Crystal record: SrScFeMnO6 (R3)

SrScFeMnO6 was derived from SrBiFeMnO6 (R3) by replacing Bi by Sc.

PBE: plane-wave DFT (GPAW), gave the structure
PBE+U: plane-wave DFT (VASP; U = 3.9 eV on Mn d, U = 5.3 eV on Fe d), at the PBE geometry
PET-OMat-S: machine-learned potential, relaxed for itself

Computing times, on virtual CPUs of a shared server
Method | k-points | One run
PBE (GPAW) | 6×6×6 | 2.4 min on 8 CPUs
PBE+U (VASP) | 6×6×6 | not given
PET-OMat-S | n/a | under 1 s on 1 CPU
One run is the wall time to compute the 10-atom cell from scratch, at fixed geometry with those k-points, plus any analysis of its bands, orbitals and charges, which differs between methods.

The formation energy's elemental references include antiferromagnetic fcc Mn. Bulk SrScFeMnO6 was computed with parallel spins. At its relaxed geometry under PBE, one antiparallel start ends within 15 meV per magnetic atom, so the true order is left open.

The crystal is trigonal (R3). Its primitive cell in extended XYZ format, in Å:
10
Lattice="4.5217 1.5577 2.698 4.5217 -3.1154 0 4.5217 1.5577 -2.698" pbc="T T T"
O 7.78 -0.579 1.583
O 7.78 -1.082 -1.293
O 7.78 1.66 -0.29
O 5.592 1.355 1.074
O 5.592 -1.608 0.637
O 5.592 0.252 -1.71
Mn 0.01 0 0
Fe 6.762 0 0
Sr 3.473 0 0
Sc 10.683 0 0

Sr has 3 O at 2.42 Å; Sc has 6 O at 2.14 to 2.20 Å; Mn has 6 O at 1.95 to 1.96 Å.

Property | Method and value
Band gap (eV) | PBE gives 0.32, PBE+U gives 1.31
Formation energy (eV/atom) | PBE gives −2.235
Spin moment per atom (μB) | PBE gives 0.80, PBE+U gives 0.80
Volume per atom (Å³) | PBE gives 11.40, PET-OMat-S gives 11.46
Bulk modulus (GPa) | PET-OMat-S gives 143

In PBE the valence edge is mainly O p and Fe d; the conduction edge is mainly Fe d. In Quantum ESPRESSO, PBE gives a band gap of 0.46 eV.

At 0 K, PET-OMat-S finds no imaginary vibration in a supercell of 80 atoms.